Relaxed structures: MoRu7

Films of MoRu7 with (11-20) faces were cut to different thicknesses. Each has the bulk's composition, and bare surfaces. The in-plane lattice was held at the bulk's, and all atoms relaxed.

MoRu7 (P-6m2), relaxed in PBEsol:
{"group": "P-6m2", "cell": {"a": 2.704, "c": 17.15}, "sites": [["Mo", "1e", "2/3", "1/3", 0], ["Ru", "1f", "2/3", "1/3", 0.5], ["Ru", "2h", "1/3", "2/3", 0.1293], ["Ru", "2h", "1/3", "2/3", 0.3763], ["Ru", "2i", "2/3", "1/3", 0.2534]]}

The (11-20) surface of MoRu7 (P-6m2), 4.1 Å film, relaxed in r2SCAN:
24
Lattice="17.2162 0 0 0 4.7057 0 0 0 15.7035" pbc="T T F"
Mo 0 3.973 6.509
Ru 2.161 0.623 6.593
Ru 15.055 0.623 6.593
Ru 6.449 0.66 6.645
Ru 10.768 0.66 6.645
Ru 8.608 4.12 6.638
Ru 4.328 4.101 6.654
Ru 12.888 4.101 6.654
Mo 0 1.409 7.852
Ru 4.244 1.782 7.852
Ru 8.608 1.757 7.852
Ru 12.972 1.782 7.852
Ru 1.987 3 7.852
Ru 6.446 3.008 7.852
Ru 10.771 3.008 7.852
Ru 15.229 3 7.852
Ru 4.328 4.101 9.049
Ru 12.888 4.101 9.049
Ru 2.161 0.623 9.11
Ru 15.055 0.623 9.11
Ru 6.449 0.66 9.058
Ru 10.768 0.66 9.058
Ru 8.608 4.12 9.066
Mo 0 3.973 9.195

The (11-20) surface of MoRu7 (P-6m2), 4.1 Å film, relaxed in PBEsol:
24
Lattice="17.1501 0 0 0 4.6827 0 0 0 15.7035" pbc="T T F"
Mo 0 3.954 6.521
Ru 2.154 0.63 6.6
Ru 14.996 0.63 6.6
Ru 6.427 0.67 6.644
Ru 10.724 0.67 6.644
Ru 8.575 4.085 6.638
Ru 4.31 4.065 6.656
Ru 12.84 4.065 6.656
Mo 0 1.42 7.852
Ru 4.243 1.748 7.852
Ru 8.575 1.733 7.852
Ru 12.907 1.748 7.852
Ru 2.002 2.991 7.852
Ru 6.423 3.012 7.852
Ru 10.727 3.012 7.852
Ru 15.148 2.991 7.852
Ru 4.31 4.065 9.048
Ru 12.84 4.065 9.048
Ru 2.154 0.63 9.104
Ru 14.996 0.63 9.104
Ru 6.427 0.67 9.059
Ru 10.724 0.67 9.059
Ru 8.575 4.085 9.065
Mo 0 3.954 9.183

The (11-20) surface of MoRu7 (P-6m2), 5.4 Å film, relaxed in r2SCAN:
32
Lattice="17.2162 0 0 0 4.7057 0 0 0 17.0553" pbc="T T F"
Mo 0 4.113 6.503
Ru 2.179 0.636 6.637
Ru 15.038 0.636 6.637
Ru 6.459 0.625 6.654
Ru 10.758 0.625 6.654
Ru 4.334 4.05 6.663
Ru 8.608 4.13 6.669
Ru 12.882 4.05 6.663
Mo 0 1.58 7.807
Ru 2.108 3.044 7.8
Ru 15.108 3.044 7.8
Ru 4.31 1.66 7.851
Ru 8.608 1.726 7.856
Ru 12.906 1.66 7.851
Ru 6.442 3.031 7.861
Ru 10.774 3.031 7.861
Ru 6.442 0.678 9.194
Ru 10.774 0.678 9.194
Mo 0 3.933 9.249
Ru 4.31 4.013 9.204
Ru 12.906 4.013 9.204
Ru 8.608 4.079 9.199
Ru 2.108 0.691 9.255
Ru 15.108 0.691 9.255
Ru 4.334 1.697 10.393
Ru 12.882 1.697 10.393
Ru 8.608 1.777 10.386
Ru 2.179 2.989 10.418
Ru 6.459 2.978 10.401
Ru 10.758 2.978 10.401
Ru 15.038 2.989 10.418
Mo 0 1.761 10.552

The (11-20) surface of MoRu7 (P-6m2), 5.4 Å film, relaxed in PBEsol:
32
Lattice="17.1501 0 0 0 4.6827 0 0 0 17.0553" pbc="T T F"
Mo 0 4.076 6.523
Ru 2.165 0.653 6.64
Ru 14.985 0.653 6.64
Ru 6.434 0.633 6.656
Ru 10.716 0.633 6.656
Ru 4.316 4.018 6.663
Ru 12.835 4.018 6.663
Ru 8.575 4.084 6.669
Mo 0 1.578 7.812
Ru 2.112 3.047 7.811
Ru 15.038 3.047 7.811
Ru 4.294 1.64 7.854
Ru 12.856 1.64 7.854
Ru 8.575 1.694 7.857
Ru 6.419 3.023 7.862
Ru 10.731 3.023 7.862
Ru 2.112 0.706 9.244
Ru 6.419 0.682 9.194
Ru 10.731 0.682 9.194
Ru 15.038 0.706 9.244
Mo 0 3.92 9.244
Ru 4.294 3.981 9.202
Ru 8.575 4.036 9.198
Ru 12.856 3.981 9.202
Ru 4.316 1.677 10.392
Ru 8.575 1.742 10.386
Ru 12.835 1.677 10.392
Ru 2.165 2.994 10.416
Ru 6.434 2.975 10.399
Ru 10.716 2.975 10.399
Ru 14.985 2.994 10.416
Mo 0 1.735 10.532

The (11-20) surface of MoRu7 (P-6m2), 6.8 Å film, relaxed in r2SCAN:
40
Lattice="17.2162 0 0 0 4.7057 0 0 0 18.4071" pbc="T T F"
Mo 0 4.082 6.448
Ru 2.207 0.667 6.585
Ru 6.474 0.693 6.638
Ru 10.742 0.693 6.638
Ru 15.009 0.667 6.585
Ru 4.351 4.017 6.648
Ru 12.865 4.017 6.648
Ru 8.608 4.094 6.637
Mo 0 1.489 7.754
Ru 4.32 1.649 7.847
Ru 12.896 1.649 7.847
Ru 2.086 3.069 7.803
Ru 15.131 3.069 7.803
Ru 8.608 1.706 7.863
Ru 6.446 3.061 7.857
Ru 10.77 3.061 7.857
Ru 2.144 0.723 9.204
Ru 15.072 0.723 9.204
Ru 6.444 0.767 9.204
Ru 10.772 0.767 9.204
Mo 0 3.887 9.204
Ru 4.317 3.941 9.204
Ru 12.899 3.941 9.204
Ru 8.608 4.001 9.204
Ru 8.608 1.706 10.544
Ru 6.446 3.061 10.55
Ru 10.77 3.061 10.55
Ru 4.32 1.649 10.56
Ru 12.896 1.649 10.56
Ru 2.086 3.069 10.605
Ru 15.131 3.069 10.605
Mo 0 1.489 10.653
Ru 2.207 0.667 11.822
Ru 6.474 0.693 11.769
Ru 10.742 0.693 11.769
Ru 15.009 0.667 11.822
Ru 4.351 4.017 11.759
Ru 12.865 4.017 11.759
Ru 8.608 4.094 11.77
Mo 0 4.082 11.959

The (11-20) surface of MoRu7 (P-6m2), 6.8 Å film, relaxed in PBEsol:
40
Lattice="17.1501 0 0 0 4.6827 0 0 0 18.4071" pbc="T T F"
Mo 0 4.056 6.476
Ru 2.192 0.684 6.596
Ru 6.446 0.702 6.646
Ru 10.704 0.702 6.646
Ru 14.958 0.684 6.596
Ru 8.575 4.038 6.644
Ru 4.333 3.978 6.654
Ru 12.817 3.978 6.654
Mo 0 1.5 7.769
Ru 2.098 3.068 7.818
Ru 15.053 3.068 7.818
Ru 4.303 1.628 7.853
Ru 12.848 1.628 7.853
Ru 8.575 1.67 7.864
Ru 6.426 3.052 7.863
Ru 10.724 3.052 7.863
Ru 2.142 0.738 9.204
Ru 15.008 0.738 9.204
Ru 6.421 0.761 9.204
Ru 10.729 0.761 9.204
Mo 0 3.88 9.204
Ru 4.303 3.917 9.204
Ru 12.847 3.917 9.204
Ru 8.575 3.962 9.204
Ru 8.575 1.67 10.543
Ru 6.426 3.052 10.544
Ru 10.724 3.052 10.544
Mo 0 1.5 10.639
Ru 4.303 1.628 10.554
Ru 12.848 1.628 10.554
Ru 2.098 3.068 10.589
Ru 15.053 3.068 10.589
Ru 2.192 0.684 11.811
Ru 6.446 0.702 11.762
Ru 10.704 0.702 11.762
Ru 14.958 0.684 11.811
Ru 4.333 3.978 11.753
Ru 8.575 4.038 11.763
Ru 12.817 3.978 11.753
Mo 0 4.056 11.931
